Relaxed structures: TaCrAlC

One point defect at a time was put into TaCrAlC: Al vacancy (next to 6 Al and 6 Ta); Cr vacancy; Al interstitial. The perfect cell has 32 atoms. Its lattice was held, and the atoms relaxed.

TaCrAlC (P-6m2), spin-polarized, relaxed in PBEsol:
{"group": "P-6m2", "cell": {"a": 2.976, "c": 13.14}, "sites": [["Al", "1b", 0, 0, 0.5], ["Al", "1e", "2/3", "1/3", 0], ["C", "2h", "1/3", "2/3", 0.2288], ["Cr", "2g", 0, 0, 0.157], ["Ta", "2i", "2/3", "1/3", 0.3284]]}

A neutral Al vacancy (next to 6 Al and 6 Ta) in TaCrAlC (P-6m2), 32-atom cell, spin-polarized, relaxed in PBEsol:
{"group": "P-6m2", "cell": {"a": 5.952, "c": 13.14}, "sites": [["Al", "1a", 0, 0, 0], ["Al", "3j", 0.0021, 0.5011, 0], ["Al", "3k", 0.1688, 0.3375, 0.5], ["C", "2h", "1/3", "2/3", 0.2346], ["C", "6n", 0.3325, 0.1662, 0.2293], ["Cr", "2i", "2/3", "1/3", 0.1567], ["Cr", "6n", 0.1679, 0.3358, 0.1585], ["Ta", "2g", 0, 0, 0.3291], ["Ta", "6n", 0.5025, 0.0049, 0.3293]]}

A neutral Cr vacancy in TaCrAlC (P-6m2), 32-atom cell, spin-polarized, relaxed in PBEsol:
{"group": "P3m1", "cell": {"a": 5.952, "c": 13.14}, "sites": [["Al", "1a", 0, 0, 0.4994], ["Al", "1b", "1/3", "2/3", 0.0012], ["Al", "3d", 0.3301, 0.165, 0.0022], ["Al", "3d", 0.5021, 0.0042, 0.499], ["C", "1c", "2/3", "1/3", 0.2244], ["C", "1c", "2/3", "1/3", 0.7716], ["C", "3d", 0.1663, 0.3325, 0.7721], ["C", "3d", 0.1668, 0.3336, 0.2268], ["Cr", "1a", 0, 0, 0.847], ["Cr", "3d", 0.001, 0.5005, 0.8437], ["Cr", "3d", 0.0137, 0.5069, 0.1586], ["Ta", "1b", "1/3", "2/3", 0.3326], ["Ta", "1b", "1/3", "2/3", 0.6714], ["Ta", "3d", 0.3302, 0.1651, 0.3238], ["Ta", "3d", 0.333, 0.1665, 0.6723]]}

A neutral Al interstitial in TaCrAlC (P-6m2), 32-atom cell, spin-polarized, relaxed in PBEsol:
{"group": "P-6", "cell": {"a": 5.952, "c": 13.14}, "sites": [["Al", "1b", 0, 0, 0.5], ["Al", "1d", "1/3", "2/3", 0.5], ["Al", "1e", "2/3", "1/3", 0], ["Al", "3j", 0.1653, 0.3322, 0], ["Al", "3k", 0.4341, 0.1034, 0.5], ["C", "2g", 0, 0, 0.2289], ["C", "6l", 0.0044, 0.4993, 0.227], ["Cr", "2h", "1/3", "2/3", 0.1558], ["Cr", "6l", 0.3302, 0.1656, 0.1562], ["Ta", "2i", "2/3", "1/3", 0.3198], ["Ta", "6l", 0.1615, 0.8281, 0.3305]]}
